Relaxed structures from a DFT study of interstitial Mo in TeO2 (P41212)

They can include metastable forms and reference structures, such as a clean host or a free molecule. Learned potentials proposed many of the starting structures, and made any amorphous part.

A periodic cell (MoO32Te16, charge -1, net moment 1 μB), relaxed in DD-RSH-CAM:
49
Lattice="-9.6885 0 0 0 -9.6885 0 -4.8443 -4.8443 7.7035" pbc="T T T"
Te -4.504 -4.758 0.027
Te -1.102 -9.315 0.239
Mo -8.158 -9.049 0.241
O -2.968 -6.149 0.528
O -7.759 -1.237 0.472
O -8.234 -6.445 0.632
O -3.496 -1.247 0.709
O -4.248 -8.365 1.384
O -8.794 -3.748 1.406
O -3.994 -3.758 1.524
Te -7.346 -2.343 1.946
Te -2.605 -7.197 2.014
Te -2.658 -2.289 2.007
O -8.667 -8.581 2.12
Te -7.343 -7.203 2.136
O -6.117 -5.309 2.321
O -10.84 -5.717 2.439
O -6.17 -10.324 2.492
O -11.046 -10.319 2.565
O -8.645 -11.388 3.082
O -3.793 -6.338 3.284
O -3.798 -11.467 3.366
O -8.399 -6.384 3.546
Te -5.015 -4.896 3.738
Te -9.763 -9.872 3.846
Te -5.038 -9.798 3.837
Te -9.802 -5.071 3.83
O -6.94 -3.432 4.043
O -11.489 -3.507 4.086
O -6.482 -8.437 4.417
O -11.308 -8.555 4.471
O -5.648 -5.978 5.122
O -10.217 -11.064 5.218
O -5.686 -10.839 5.195
O -10.483 -6.039 5.275
Te -11.976 -12.189 5.56
Te -7.282 -12.139 5.554
Te -11.832 -7.517 5.885
Te -6.892 -7.326 5.857
O -13.166 -3.96 6.083
O -8.442 -4.068 6.341
O -12.994 -9.199 6.435
O -5.881 -12.894 6.451
O -8.153 -9.011 6.486
O -11.014 -12.935 7.055
O -5.633 -7.953 7.062
O -10.62 -8.025 7.191
Te -9.588 -14.326 7.683
Te -14.269 -9.621 7.701

A periodic cell (MoO32Te16, charge -2), relaxed in DD-RSH-CAM:
49
Lattice="-9.6885 0 0 0 -9.6885 0 -4.8443 -4.8443 7.7035" pbc="T T T"
Te -4.867 -4.344 0.003
Te -4.605 -0.139 0.011
Te -9.576 -4.543 0.127
O -9.009 -7.811 0.663
Mo -4.813 -6.659 0.698
O -3.036 -1.077 0.671
O -7.778 -0.694 0.724
O -9.157 -3.002 1.096
O -4.311 -8.578 1.339
O -4.229 -3.277 1.411
O -8.164 -5.373 1.488
Te -7.349 -7.063 1.698
Te -7.5 -2.108 1.895
Te -2.53 -6.945 2.139
Te -2.58 -2.212 2.118
O -10.982 -5.464 2.501
O -6.071 -10.449 2.57
O -11.042 -10.308 2.553
O -5.608 -6.26 2.606
O -8.598 -11.282 3.277
O -3.68 -11.36 3.491
Te -9.859 -9.749 3.864
O -8.823 -6.79 3.851
O -3.288 -6.771 3.883
Te -9.707 -5.215 3.909
O -6.747 -4.158 3.907
Te -5.138 -9.85 4.038
Te -5.128 -5.025 3.957
O -11.384 -3.417 4.212
O -6.693 -8.588 4.425
O -11.341 -8.573 4.613
O -10.305 -10.892 5.228
O -5.782 -10.977 5.319
O -5.472 -6.217 5.341
O -10.752 -5.902 5.347
Te -7.338 -12.486 5.722
Te -11.8 -12.22 5.728
Te -12.098 -7.283 5.668
Te -7.189 -7.407 5.755
O -8.648 -8.745 6.237
O -12.962 -4.268 6.164
O -5.8 -13.303 6.323
O -8.356 -4.535 6.257
O -13.328 -9.158 6.387
O -10.451 -12.823 6.908
O -6.189 -8.158 7.128
O -10.957 -7.84 7.26
O -7.781 -11.775 7.369
Te -14.202 -14.252 7.504

A periodic cell (MoO32Te16, charge -3, net moment 1 μB), relaxed in DD-RSH-CAM:
49
Lattice="-9.6885 0 0 0 -9.6885 0 -4.8443 -4.8443 7.7035" pbc="T T T"
Te -9.582 -4.609 0.111
Te -4.636 -0.216 0.08
O -9.004 -7.862 0.676
Mo -4.869 -6.713 0.655
O -7.82 -0.721 0.71
O -3.118 -1.166 0.787
O -9.142 -3.015 1.016
O -7.965 -5.317 1.298
O -4.421 -8.623 1.359
O -4.368 -3.337 1.425
Te -7.349 -7.047 1.698
Te -7.552 -2.165 1.85
Te -2.492 -6.688 1.9
Te -2.679 -2.339 2.192
O -11.104 -10.424 2.551
O -6.166 -10.432 2.609
O -5.583 -6.278 2.599
O -10.42 -5.454 2.612
O -8.661 -11.363 3.251
O -3.767 -11.444 3.555
Te -9.907 -9.799 3.799
O -3.124 -6.518 3.797
Te -5.085 -5.011 3.912
O -6.703 -4.12 3.89
Te -5.235 -9.827 4.067
Te -9.508 -5.083 4.135
O -8.463 -6.603 4.174
O -11.414 -3.421 4.21
O -11.338 -8.519 4.469
O -6.713 -8.53 4.464
O -10.36 -10.855 5.222
O -5.953 -10.948 5.33
O -5.428 -6.165 5.322
O -10.671 -5.921 5.408
Te -12.103 -7.209 5.5
Te -7.336 -12.49 5.727
Te -11.831 -12.24 5.742
Te -7.222 -7.381 5.837
O -8.72 -8.683 6.225
O -12.963 -4.295 6.157
O -5.766 -13.224 6.331
O -13.454 -9.226 6.283
O -8.264 -4.571 6.451
O -10.443 -12.873 6.832
O -6.227 -8.319 7.158
O -11.062 -7.909 7.217
O -7.81 -11.721 7.344
Te -14.229 -14.275 7.485
Te -9.816 -9.222 7.671

A periodic cell (MoO32Te16), relaxed in DD-RSH-CAM:
49
Lattice="-9.6885 0 0 0 -9.6885 0 -4.8443 -4.8443 7.7035" pbc="T T T"
Te -1.165 -9.511 0.086
Te -9.333 -4.724 0.2
O -7.485 -1.507 0.242
Mo -8.44 -9.568 0.549
O -2.949 -6.002 0.539
O -3.601 -1.293 0.652
O -7.558 -5.532 0.911
O -8.193 -8.046 1.3
O -4.148 -8.37 1.37
O -4.13 -3.758 1.418
O -9.051 -3.473 1.543
Te -2.801 -2.341 1.94
Te -2.599 -7.116 1.954
Te -7.395 -2.368 2.039
O -8.698 -10.72 2.279
Te -6.973 -6.657 2.263
O -1.677 -10.237 2.438
O -6.108 -10.396 2.477
O -10.844 -5.701 2.526
O -3.791 -6.449 3.224
O -6.202 -5.049 3.158
O -3.874 -11.666 3.402
O -8.348 -6.591 3.487
Te -10.122 -9.666 3.717
Te -5.011 -9.952 3.877
Te -9.799 -5.084 3.928
O -7.838 -2.735 4.01
Te -4.717 -5.034 4.286
O -11.314 -3.703 4.289
O -11.599 -8.594 4.421
O -6.459 -8.592 4.41
O -10.28 -10.951 4.991
O -5.674 -11.02 5.244
O -10.35 -6.201 5.286
O -5.199 -6.422 5.393
Te -11.902 -12.378 5.733
Te -7.239 -12.219 5.714
O -5.946 -3.898 5.721
Te -6.918 -7.565 5.88
Te -11.921 -7.46 5.905
O -8.275 -9.065 6.284
O -12.817 -4.242 6.349
O -8.464 -4.218 6.294
O -13.151 -8.991 6.482
O -10.6 -12.552 7.059
O -10.648 -8.141 7.055
O -5.931 -8.272 7.271
Te -9.423 -9.611 7.627
Te -9.649 -14.253 7.681

A periodic cell (MoO32Te16, charge +6), relaxed in DD-RSH-CAM:
49
Lattice="-9.6885 0 0 0 -9.6885 0 -4.8443 -4.8443 7.7035" pbc="T T T"
Te -9.49 -4.736 0.043
O -3.005 -6.11 0.46
O -2.992 -1.45 0.499
O -7.937 -1.444 0.534
Mo -7.509 -9.442 0.68
O -8.056 -6.035 0.683
O -3.855 -8.615 1.436
O -4.097 -3.833 1.489
O -8.723 -8.762 1.605
O -8.999 -3.712 1.601
O -6.212 -9.897 2.042
Te -2.507 -6.981 1.99
Te -2.602 -2.31 2.132
Te -7.32 -6.71 2.235
Te -7.492 -2.688 2.182
O -6.197 -5.173 2.452
O -11.144 -10.462 2.59
O -11.139 -5.395 2.584
O -4.029 -11.324 3.111
O -3.932 -6.445 3.148
O -8.516 -11.403 3.36
Te -5.052 -9.583 3.549
O -8.636 -6.334 3.451
Te -4.753 -4.762 3.59
Te -10.056 -9.892 3.955
Te -10.02 -4.952 4.004
O -6.754 -3.39 4.009
O -6.533 -8.242 4.224
O -11.485 -8.618 4.427
O -11.745 -3.656 4.503
O -5.863 -10.63 4.864
O -5.534 -5.567 5.197
O -10.489 -6.123 5.328
Te -7.148 -11.919 5.428
O -10.535 -11.083 5.372
Te -12.09 -12.18 5.874
Te -7.187 -7.657 5.858
Te -11.902 -7.571 5.918
O -8.251 -9.199 6.299
O -5.628 -12.584 6.396
O -13.078 -9.144 6.478
O -7.699 -4.287 6.5
O -13.325 -4.369 6.715
Te -5.549 -4.707 6.883
O -5.798 -8.003 7.03
O -10.594 -8.085 7.133
O -11.223 -13.053 7.367
Te -9.461 -9.662 7.701
Te -8.999 -4.87 7.7

A periodic cell (MoO32Te16, charge +1, net moment 1 μB), relaxed in DD-RSH-CAM:
49
Lattice="-9.6885 0 0 0 -9.6885 0 -4.8443 -4.8443 7.7035" pbc="T T T"
Te -4.652 -9.596 0.099
Mo -8.117 -9.367 0.086
Te -9.425 -4.707 0.112
Te -1.109 -9.278 0.218
O -7.772 -1.337 0.375
O -2.95 -6.176 0.498
O -8.067 -6.073 0.671
O -3.413 -1.289 0.696
O -4.213 -8.437 1.474
O -4 -3.758 1.477
O -8.9 -3.631 1.543
O -8.289 -8.505 1.72
Te -2.596 -7.149 2.026
Te -2.618 -2.358 2.031
Te -7.212 -6.911 2.105
Te -7.319 -2.521 2.246
O -11.042 -10.375 2.498
O -6.104 -10.442 2.519
O -10.889 -5.657 2.502
O -6.229 -5.08 2.45
O -8.609 -11.299 3.172
O -3.889 -6.351 3.229
O -3.697 -11.56 3.429
O -8.414 -6.51 3.474
Te -4.963 -4.878 3.811
Te -9.881 -9.856 3.861
Te -5.092 -9.755 3.878
Te -9.82 -5.081 3.905
O -6.959 -3.282 4.08
O -11.384 -3.62 4.244
O -6.477 -8.391 4.331
O -11.424 -8.631 4.448
O -5.715 -5.933 5.127
O -10.315 -11.016 5.246
O -5.774 -10.759 5.265
O -10.413 -6.142 5.29
Te -12.082 -12.244 5.583
Te -7.322 -11.992 5.665
Te -6.957 -7.353 5.831
Te -11.876 -7.571 5.881
O -13.281 -4.081 5.987
O -8.492 -13.699 6.437
O -8.205 -9.052 6.39
O -5.908 -12.835 6.454
O -13.069 -9.107 6.473
O -5.732 -7.917 7.076
O -11.361 -13.019 7.231
O -10.634 -8.068 7.168
Te -9.389 -9.58 7.686

A periodic cell (MoO32Te16, charge -2), relaxed in DD-RSH-CAM:
49
Lattice="-9.6885 0 0 0 -9.6885 0 -4.8443 -4.8443 7.7035" pbc="T T T"
Te -4.564 -9.601 0.088
Te -4.562 -4.489 0.066
O -3.14 -6.029 0.602
O -3.296 -1.205 0.659
O -7.946 -0.888 0.68
Mo -6.543 -6.184 0.938
O -7.832 -5.092 1.051
O -9.36 -3.089 1.101
O -9.414 -8.283 1.226
O -4.142 -8.48 1.516
O -4.396 -3.682 1.746
Te -7.582 -2.261 1.843
Te -2.509 -7.136 1.946
Te -2.519 -2.405 2.072
Te -7.735 -8.249 2.175
O -10.66 -5.832 2.242
O -5.962 -10.644 2.447
O -11.127 -10.612 2.604
O -5.912 -5.872 2.826
O -8.543 -11.471 3.363
O -3.392 -6.445 3.414
O -3.668 -11.658 3.475
O -8.382 -7.134 3.564
O -11.276 -3.642 3.633
Te -9.937 -4.902 3.673
Te -4.833 -10.046 3.783
Te -9.831 -9.859 3.884
Te -4.814 -4.889 3.905
O -6.045 -8.327 4.109
O -6.56 -3.675 4.254
O -11.326 -8.429 4.443
O -10.519 -5.872 5.141
O -5.576 -10.936 5.232
O -8.254 -9.275 5.211
O -10.307 -10.833 5.349
Te -7.301 -7.686 5.311
O -5.244 -5.763 5.485
Te -7.146 -12.295 5.635
Te -11.944 -7.292 5.756
Te -11.939 -11.978 6.136
O -13.29 -8.822 6.238
O -8.38 -4.137 6.36
O -13.149 -13.679 6.503
O -6.26 -8.337 6.869
O -6.005 -12.867 6.975
O -10.838 -7.78 7.159
O -10.618 -12.497 7.435
Te -4.849 -14.39 7.48
Te -4.806 -9.314 7.557

A periodic cell (MoO32Te16, charge -4), relaxed in DD-RSH-CAM:
49
Lattice="-9.6885 0 0 0 -9.6885 0 -4.8443 -4.8443 7.7035" pbc="T T T"
Te -4.341 -9.642 0.043
Te -4.527 -4.463 0.018
O -3.051 -1.46 0.49
O -2.965 -5.719 0.55
O -8.006 -0.966 0.678
Mo -6.351 -6.373 0.922
O -7.695 -5.215 0.964
O -9.29 -3.237 1.133
O -9.395 -8.273 1.231
O -4.752 -7.245 1.655
O -4.319 -3.603 1.68
Te -7.594 -2.318 1.845
Te -2.9 -6.967 1.955
Te -2.502 -2.469 2.009
Te -7.732 -8.267 2.209
O -10.729 -5.932 2.293
O -11.092 -10.617 2.532
O -5.977 -10.612 2.467
O -6.13 -5.545 2.903
O -8.614 -11.501 3.328
O -3.625 -11.61 3.383
O -3.403 -6.1 3.541
O -8.396 -7.236 3.637
Te -9.91 -5.068 3.7
Te -4.818 -10.019 3.776
Te -9.86 -9.92 3.833
O -11.136 -3.725 3.855
Te -4.913 -4.738 3.953
O -5.976 -8.305 4.164
O -6.618 -3.46 4.237
O -11.424 -8.497 4.418
O -5.476 -10.899 5.246
O -8.108 -9.477 5.176
O -10.485 -6.097 5.155
O -10.339 -10.856 5.324
Te -7.26 -7.856 5.437
O -5.341 -5.613 5.554
Te -7.26 -12.307 5.711
Te -11.942 -7.326 5.742
Te -11.962 -12.006 6.144
O -8.31 -4.263 6.085
O -13.261 -8.971 6.229
O -13.175 -13.688 6.513
O -6.141 -8.464 6.911
O -6.051 -12.86 7.007
O -10.584 -12.723 7.213
O -10.945 -7.852 7.203
Te -4.885 -14.387 7.49
Te -14.351 -9.511 7.614
